Crystal record: Pb2OSe (P4/nmm)

Pb2OSe was derived from Ca2OSe (P4/nmm) by replacing Ca by Cd, then replacing Cd by Pb.

How was it computed?
VASP relaxed the cell in HSE06, with PBE PAW potentials (O, Se, Pb_d), a 520 eV cutoff, Gaussian smearing of 0.1 eV, 25% exact exchange screened at 0.2 1/Å, and energies, forces and stresses corrected to twice the k-points along each axis by r2SCAN's change. That geometry also served for LAK (VASP). A copy was also relaxed with r2SCAN (VASP) and the machine-learned potential SevenNet-0.

Computing times, on virtual CPUs of a shared AMD EPYC server
Method | k-points | One run
HSE06 (VASP) | 4×4×2 | 11 min on 16 CPUs
r2SCAN (VASP) | 6×6×3 | 3 min on 1 CPU
LAK (VASP) | 6×6×3 | 3.8 min on 1 CPU
HSEsol (VASP) | 3×3×2 | 2.6 min on 8 CPUs
SevenNet-0 | n/a | under 1 s on 1 CPU
One run is the wall time to compute the 8-atom cell from scratch, at fixed geometry with those k-points, plus any analysis of its bands, orbitals and charges, which differs between methods. Semilocal runs correct the energies, forces and stresses of HSE06 (VASP) for a coarse k-mesh, and a single run's time leaves them out.

A machine-learned potential finds that this structure, once disturbed, distorts and gains at least 85 meV per atom. Spin-orbit coupling is left out of the properties listed below, though the crystal holds Pb. The HSE06 k-mesh is coarse, which can put its gap about 0.05 eV off.

Where are the atoms?
Tetragonal, P4/nmm (No. 129, origin choice 1), with a = 4.614 Å, c = 9.407 Å
O 2c (1/2, 0, 0.099)
Pb 2a (0, 0, 0), 2c (1/2, 0, 0.335)
Se 2c (0, 1/2, 0.284)

What is known of its stability?
At 0 K, PBEsol in the program GPAW finds it unstable, with imaginary vibration at the zone centre (down to 78i cm⁻¹).

What does the calculation predict?
Property | HSE06 | r2SCAN | SevenNet-0 | LAK
Band gap (eV) | 1.55 | 1.24 | n/a | 1.48
Formation energy (eV/atom) | −0.645 | −0.790 | −0.677 | n/a
Volume per atom (Å³) | 25.03 | 25.04 | 25.23 | n/a
Harmonic-mean hole mass (m_e) | n/a | 0.79 | n/a | 0.83
Highest TO phonon at Γ (cm⁻¹) | n/a | n/a | 357 | n/a

In HSE06 the gap is indirect; the valence edge is mainly Se p, O p and Pb s. PBEsol in the program GPAW disagrees on the band gap, giving 0.74 eV. Local-orbital WC in the program PySCF disagrees on the band gap, giving 0.83 eV.